Relaxed structures: TiNb2TaC4

In TiNb2TaC4, every Ti atom was replaced by V, Mo or Hf. Each began in the structure of TiNb2TaC4, and the atoms and the lattice relaxed within its symmetry.

TiNb2TaC4 (Pmmm), relaxed in PBEsol (our DFT code):
{"group": "Pmmm", "cell": {"a": 3.119, "b": 4.418, "c": 6.236}, "sites": [["C", "1b", 0.5, 0, 0], ["C", "1d", 0.5, 0, 0.5], ["C", "2r", 0, 0.5, 0.2533], ["Nb", "2q", 0, 0, 0.2544], ["Ta", "1f", 0.5, 0.5, 0], ["Ti", "1h", 0.5, 0.5, 0.5]]}

TiNb2TaC4 (Pmmm), relaxed in r2SCAN+D3(BJ)-ATM (our DFT code):
{"group": "Pmmm", "cell": {"a": 3.133, "b": 4.439, "c": 6.267}, "sites": [["C", "1b", 0.5, 0, 0], ["C", "1d", 0.5, 0, 0.5], ["C", "2r", 0, 0.5, 0.2523], ["Nb", "2q", 0, 0, 0.255], ["Ta", "1f", 0.5, 0.5, 0], ["Ti", "1h", 0.5, 0.5, 0.5]]}

TiNb2TaC4 (Pmmm), relaxed in r2SCAN-L (VASP):
{"group": "Pmmm", "cell": {"a": 3.144, "b": 4.454, "c": 6.289}, "sites": [["C", "1b", 0.5, 0, 0], ["C", "1d", 0.5, 0, 0.5], ["C", "2r", 0, 0.5, 0.2527], ["Nb", "2q", 0, 0, 0.255], ["Ta", "1f", 0.5, 0.5, 0], ["Ti", "1h", 0.5, 0.5, 0.5]]}

VNb2TaC4 (Pmmm), relaxed in PBEsol (our DFT code):
{"group": "Pmmm", "cell": {"a": 3.104, "b": 4.378, "c": 6.185}, "sites": [["C", "1b", 0.5, 0, 0], ["C", "1d", 0.5, 0, 0.5], ["C", "2r", 0, 0.5, 0.2574], ["Nb", "2q", 0, 0, 0.2567], ["Ta", "1f", 0.5, 0.5, 0], ["V", "1h", 0.5, 0.5, 0.5]]}

VNb2TaC4 (Pmmm), relaxed in r2SCAN+D3(BJ)-ATM (our DFT code):
{"group": "Pmmm", "cell": {"a": 3.119, "b": 4.397, "c": 6.217}, "sites": [["C", "1b", 0.5, 0, 0], ["C", "1d", 0.5, 0, 0.5], ["C", "2r", 0, 0.5, 0.2555], ["Nb", "2q", 0, 0, 0.2582], ["Ta", "1f", 0.5, 0.5, 0], ["V", "1h", 0.5, 0.5, 0.5]]}

VNb2TaC4 (Pmmm), relaxed in r2SCAN-L (VASP):
{"group": "Pmmm", "cell": {"a": 3.132, "b": 4.413, "c": 6.24}, "sites": [["C", "1b", 0.5, 0, 0], ["C", "1d", 0.5, 0, 0.5], ["C", "2r", 0, 0.5, 0.2557], ["Nb", "2q", 0, 0, 0.2582], ["Ta", "1f", 0.5, 0.5, 0], ["V", "1h", 0.5, 0.5, 0.5]]}

MoNb2TaC4 (Pmmm), unstable to distortion according to a learned potential, relaxed in PBEsol (our DFT code):
{"group": "Pmmm", "cell": {"a": 3.122, "b": 4.421, "c": 6.246}, "sites": [["C", "1b", 0.5, 0, 0], ["C", "1d", 0.5, 0, 0.5], ["C", "2r", 0, 0.5, 0.25], ["Mo", "1h", 0.5, 0.5, 0.5], ["Nb", "2q", 0, 0, 0.2525], ["Ta", "1f", 0.5, 0.5, 0]]}

MoNb2TaC4 (Pmmm), unstable to distortion according to a learned potential, relaxed in r2SCAN+D3(BJ)-ATM (our DFT code):
{"group": "Pmmm", "cell": {"a": 3.137, "b": 4.439, "c": 6.277}, "sites": [["C", "1b", 0.5, 0, 0], ["C", "1d", 0.5, 0, 0.5], ["C", "2r", 0, 0.5, 0.2482], ["Mo", "1h", 0.5, 0.5, 0.5], ["Nb", "2q", 0, 0, 0.2541], ["Ta", "1f", 0.5, 0.5, 0]]}

MoNb2TaC4 (Pmmm), unstable to distortion according to a learned potential, relaxed in r2SCAN-L (VASP):
{"group": "Pmmm", "cell": {"a": 3.149, "b": 4.461, "c": 6.303}, "sites": [["C", "1b", 0.5, 0, 0], ["C", "1d", 0.5, 0, 0.5], ["C", "2r", 0, 0.5, 0.2479], ["Mo", "1h", 0.5, 0.5, 0.5], ["Nb", "2q", 0, 0, 0.2542], ["Ta", "1f", 0.5, 0.5, 0]]}

HfNb2TaC4 (Pmmm), relaxed in r2SCAN (our DFT code):
{"group": "Pmmm", "cell": {"a": 3.186, "b": 4.519, "c": 6.382}, "sites": [["C", "1b", 0.5, 0, 0], ["C", "1d", 0.5, 0, 0.5], ["C", "2r", 0, 0.5, 0.2441], ["Hf", "1h", 0.5, 0.5, 0.5], ["Nb", "2q", 0, 0, 0.247], ["Ta", "1f", 0.5, 0.5, 0]]}

HfNb2TaC4 (Pmmm), relaxed in PBEsol (our DFT code):
{"group": "Pmmm", "cell": {"a": 3.165, "b": 4.488, "c": 6.342}, "sites": [["C", "1b", 0.5, 0, 0], ["C", "1d", 0.5, 0, 0.5], ["C", "2r", 0, 0.5, 0.2442], ["Hf", "1h", 0.5, 0.5, 0.5], ["Nb", "2q", 0, 0, 0.2477], ["Ta", "1f", 0.5, 0.5, 0]]}

HfNb2TaC4 (Pmmm), relaxed in r2SCAN+D3(BJ)-ATM (our DFT code):
{"group": "Pmmm", "cell": {"a": 3.18, "b": 4.51, "c": 6.371}, "sites": [["C", "1b", 0.5, 0, 0], ["C", "1d", 0.5, 0, 0.5], ["C", "2r", 0, 0.5, 0.2441], ["Hf", "1h", 0.5, 0.5, 0.5], ["Nb", "2q", 0, 0, 0.2471], ["Ta", "1f", 0.5, 0.5, 0]]}

HfNb2TaC4 (Pmmm), relaxed in r2SCAN-L (VASP):
{"group": "Pmmm", "cell": {"a": 3.19, "b": 4.525, "c": 6.39}, "sites": [["C", "1b", 0.5, 0, 0], ["C", "1d", 0.5, 0, 0.5], ["C", "2r", 0, 0.5, 0.2446], ["Hf", "1h", 0.5, 0.5, 0.5], ["Nb", "2q", 0, 0, 0.2471], ["Ta", "1f", 0.5, 0.5, 0]]}

HfNb2TaC4 (Pmmm), held on the lattice of TiNb2TaC4, relaxed in r2SCAN (our DFT code):
{"group": "Pmmm", "cell": {"a": 3.14, "b": 4.448, "c": 6.279}, "sites": [["C", "1b", 0.5, 0, 0], ["C", "1d", 0.5, 0, 0.5], ["C", "2r", 0, 0.5, 0.2445], ["Hf", "1h", 0.5, 0.5, 0.5], ["Nb", "2q", 0, 0, 0.2477], ["Ta", "1f", 0.5, 0.5, 0]]}

HfNb2TaC4 (Pmmm), held on the lattice of TiNb2TaC4, relaxed in PBEsol (our DFT code):
{"group": "Pmmm", "cell": {"a": 3.119, "b": 4.418, "c": 6.236}, "sites": [["C", "1b", 0.5, 0, 0], ["C", "1d", 0.5, 0, 0.5], ["C", "2r", 0, 0.5, 0.2446], ["Hf", "1h", 0.5, 0.5, 0.5], ["Nb", "2q", 0, 0, 0.2482], ["Ta", "1f", 0.5, 0.5, 0]]}

HfNb2TaC4 (Pmmm), held on the lattice of TiNb2TaC4, relaxed in r2SCAN+D3(BJ)-ATM (our DFT code):
{"group": "Pmmm", "cell": {"a": 3.133, "b": 4.439, "c": 6.267}, "sites": [["C", "1b", 0.5, 0, 0], ["C", "1d", 0.5, 0, 0.5], ["C", "2r", 0, 0.5, 0.2445], ["Hf", "1h", 0.5, 0.5, 0.5], ["Nb", "2q", 0, 0, 0.2479], ["Ta", "1f", 0.5, 0.5, 0]]}

HfNb2TaC4 (Pmmm), held on the lattice of TiNb2TaC4, relaxed in r2SCAN-L (VASP):
{"group": "Pmmm", "cell": {"a": 3.144, "b": 4.454, "c": 6.288}, "sites": [["C", "1b", 0.5, 0, 0], ["C", "1d", 0.5, 0, 0.5], ["C", "2r", 0, 0.5, 0.245], ["Hf", "1h", 0.5, 0.5, 0.5], ["Nb", "2q", 0, 0, 0.2478], ["Ta", "1f", 0.5, 0.5, 0]]}
